Crystal record: Fe2CoNi2 (I4mm)

The starting structure is that of Fe (Im-3m), with 2/5 of the Fe replaced by Ni and 1/5 of the Fe replaced by Co in one ordered arrangement.

The geometry is from PBEsol (VASP, 450 eV cutoff) under symmetry constraints. Values from the machine-learned potential MACE-MPA-0 follow a separate relaxation.

Computing times, on virtual CPUs of a shared server
Method | k-points | One run
PBEsol (VASP) | 15×15×15 | 2.9 min on 4 CPUs
MACE-MPA-0 | n/a | under 1 s on 1 CPU
One run is the wall time to compute the 5-atom cell from scratch, at fixed geometry with those k-points, plus any analysis of its bands, orbitals and charges, which differs between methods.

The density of states is a broadened average over interpolated bands, and can be 20% or more from the value at the Fermi level itself. Bulk Fe2CoNi2 was computed with parallel spins. At its relaxed geometry under PBEsol, the lower of two antiparallel starts ends within 15 meV per magnetic atom, so the true order is left open.

Property | PBEsol | MACE-MPA-0
Formation energy (eV/atom) | 0.020 | 0.011
Spin moment per atom (μB) | 1.51 | n/a
Volume per atom (Å³) | 10.67 | 11.35
Bulk modulus (GPa) | n/a | 166
Density of states at E_F (states/eV per atom) | 0.97 | n/a

It has no band gap in PBEsol, and the states at the Fermi level are mainly Ni d, Fe d and Co d. In Quantum ESPRESSO, PBEsol converged to another spin state.

At 0 K, MACE-MPA-0 finds no imaginary vibration in a supercell of 80 atoms.

The crystal is tetragonal, I4mm (No. 107), with a = 2.428 Å, c = 18.097 Å. Its sites are Fe 2a (0, 0, 0.0018), 2a (0, 0, 0.3964); Co 2a (0, 0, 0.6045); Ni 2a (0, 0, 0.7979), 2a (0, 0, 0.1994).